Relaxed structures: ZrTiSe4

In a sheet of ZrTiSe4, a fraction x of the Zr atoms was replaced by Sn. Every composition used one cell of 12 atoms with 2 of these sites, and the atoms and the in-plane lattice relaxed.

A sheet of ZrTiSe4, relaxed in PBE (GPAW):
12
Lattice="6.3467 3.6584 0 -6.3467 3.6584 0 0 0 16.2084" pbc="T T F"
Se -4.308 3.658 6.504
Se 2.039 3.658 6.504
Se -0.985 1.829 6.557
Se -0.985 5.488 6.557
Ti 0 0 8.104
Zr -3.173 1.829 8.104
Zr 3.173 1.829 8.104
Ti 0 3.658 8.104
Se 0.985 1.829 9.651
Se -2.039 3.658 9.705
Se 4.308 3.658 9.705
Se 0.985 5.488 9.651

A sheet of ZrSnTi2Se8, relaxed in PBE (GPAW):
12
Lattice="6.4722 3.6913 0 -6.4722 3.6913 0 0 0 16.2053" pbc="T T F"
Se -4.43 3.662 6.513
Se 2.042 3.721 6.513
Se -1.021 1.846 6.576
Se -0.983 5.537 6.571
Ti 0 0 8.103
Zr -3.236 1.846 8.103
Sn 3.236 1.846 8.103
Ti 0 3.691 8.103
Se 0.983 1.846 9.635
Se 1.021 5.537 9.629
Se -2.042 3.662 9.692
Se 4.43 3.721 9.692

A sheet of SnTiSe4, relaxed in PBE (GPAW):
12
Lattice="6.6403 3.6347 0 -6.6403 3.6347 0 0 0 16.1961" pbc="T T F"
Se -4.585 3.635 6.518
Se 2.055 3.635 6.518
Se -1.022 1.817 6.555
Se -1.022 5.452 6.555
Ti 0 0 8.098
Sn -3.32 1.817 8.098
Sn 3.32 1.817 8.098
Ti 0 3.635 8.098
Se 1.022 1.817 9.642
Se 1.022 5.452 9.642
Se -2.055 3.635 9.678
Se 4.585 3.635 9.678
